Trigonal Tm3CoAl5 from first principles

The starting structure is that of Y3MnAu5 (R-3), with Y replaced by Tm, Mn replaced by Co, and Au replaced by Al.

VASP relaxed the atoms and the lattice in PBE, with PBE PAW potentials (Al, Co, Tm_3), a 520 eV cutoff, Gaussian smearing of 0.1 eV and 4×4×4 k-points along the computed cell's own vectors. The spins are collinear and spin–orbit coupling is left out, so no moment has an orbital part. An atom's moment is the part within a sphere round it, so the atoms' moments needn't add up to the cell's.

Computing times, on virtual CPUs of a shared Intel Xeon server
Method | k-points | Work | Runs | Total CPU time
PBE (VASP) | 4×4×4 | 1 cell of 18 atoms, relaxed | 4 | 70 min
A total includes any relaxation, mostly from another method's geometry, and further runs for band edges, spin states, other properties or references, whose cells and meshes can differ.

The 4f electrons of Tm are frozen in the core, as in Tm³⁺, so no computed moment includes theirs. By Hund's rules the free ion has 7 μB, from spin and orbit together, and a crystal's field can lower that. The PBE formation energy is against the pure elements, each relaxed by the same method, and has no fitted corrections. In a test on known compounds, such values lay typically 0.05 eV per atom from measured enthalpies, and over 0.18 in one case of ten. It doesn't show whether the crystal is stable against other compounds.

Net spin moment of the 18-atom cell, without the 4f electrons of Tm: PBE gives 0.00 μB
Formation energy: PBE gives −0.372 eV/atom
Volume: PBE gives 19.30 Å³ per atom

In PBE the state given has no atom with a moment of 0.1 μB or more, and no gap or one of under 0.1 eV. Its spins started with sizes of 2.5 μB on Co. The crystal was first relaxed from a start with parallel spins, and one other pattern of signs was then tried at that geometry. That ended with much the same moments as the first. An order that wasn't tried may lie lower. The relaxation kept the symmetry of the atoms and their starting spins. Any distortions of under 0.02 Å were then averaged out.

The crystal is trigonal (R-3). Its 18-atom cell in fractional coordinates:
a, b, c = 7.719, 7.719, 7.719 Å; α, β, γ = 63.07°, 63.07°, 63.07°
Al 0 0 0
Al 0.5 0.5 0.5
Al 0.7807 0.7807 0.7807
Al 0.2193 0.2193 0.2193
Al 0.9649 0.5627 0.3255
Al 0.3255 0.9649 0.5627
Al 0.5627 0.3255 0.9649
Al 0.0351 0.4373 0.6745
Al 0.6745 0.0351 0.4373
Al 0.4373 0.6745 0.0351
Co 0.6463 0.6463 0.6463
Co 0.3537 0.3537 0.3537
Tm 0.8747 0.1687 0.6314
Tm 0.6314 0.8747 0.1687
Tm 0.1687 0.6314 0.8747
Tm 0.1253 0.8313 0.3686
Tm 0.3686 0.1253 0.8313
Tm 0.8313 0.3686 0.1253

Spin moments in μB, without the 4f electrons of Tm, in the same order of atoms:
PBE: 0.00 0.00 0.00 0.00 0.00 0.00 0.00 0.00 0.00 0.00 0.00 0.00 0.00 0.00 0.00 0.00 0.00 0.00